Relaxed structures: WMoTe4

Biaxial strain was applied to WMoTe4 in the (0001) plane. Positive strain is tensile. The atoms and the rest of the lattice relaxed, so that the only stress is the imposed one.

WMoTe4 (P-6m2), -1.6% biaxial strain in the (0001) plane, relaxed in rev-vdW-DF2 (Quantum ESPRESSO):
{"group": "P-6m2", "cell": {"a": 3.493, "c": 14.222}, "sites": [["Mo", "1a", 0, 0, 0], ["Te", "2g", 0, 0, 0.3701], ["Te", "2h", "1/3", "2/3", 0.1293], ["W", "1d", "1/3", "2/3", 0.5]]}

WMoTe4 (P-6m2), -0.8% biaxial strain in the (0001) plane, relaxed in rev-vdW-DF2 (Quantum ESPRESSO):
{"group": "P-6m2", "cell": {"a": 3.521, "c": 14.162}, "sites": [["Mo", "1a", 0, 0, 0], ["Te", "2g", 0, 0, 0.3704], ["Te", "2h", "1/3", "2/3", 0.129], ["W", "1d", "1/3", "2/3", 0.5]]}

WMoTe4 (P-6m2), +0.8% biaxial strain in the (0001) plane, relaxed in rev-vdW-DF2 (Quantum ESPRESSO):
{"group": "P-6m2", "cell": {"a": 3.578, "c": 14.048}, "sites": [["Mo", "1a", 0, 0, 0], ["Te", "2g", 0, 0, 0.371], ["Te", "2h", "1/3", "2/3", 0.1285], ["W", "1d", "1/3", "2/3", 0.5]]}

WMoTe4 (P-6m2), +1.6% biaxial strain in the (0001) plane, relaxed in rev-vdW-DF2 (Quantum ESPRESSO):
{"group": "P-6m2", "cell": {"a": 3.607, "c": 13.987}, "sites": [["Mo", "1a", 0, 0, 0], ["Te", "2g", 0, 0, 0.3712], ["Te", "2h", "1/3", "2/3", 0.1283], ["W", "1d", "1/3", "2/3", 0.5]]}

WMoTe4 (P-6m2), +1.6% biaxial strain in the (0001) plane, other dimensions held, relaxed in rev-vdW-DF2 (Quantum ESPRESSO):
{"group": "P-6m2", "cell": {"a": 3.607, "c": 14.098}, "sites": [["Mo", "1a", 0, 0, 0], ["Te", "2g", 0, 0, 0.3721], ["Te", "2h", "1/3", "2/3", 0.1274], ["W", "1d", "1/3", "2/3", 0.5]]}
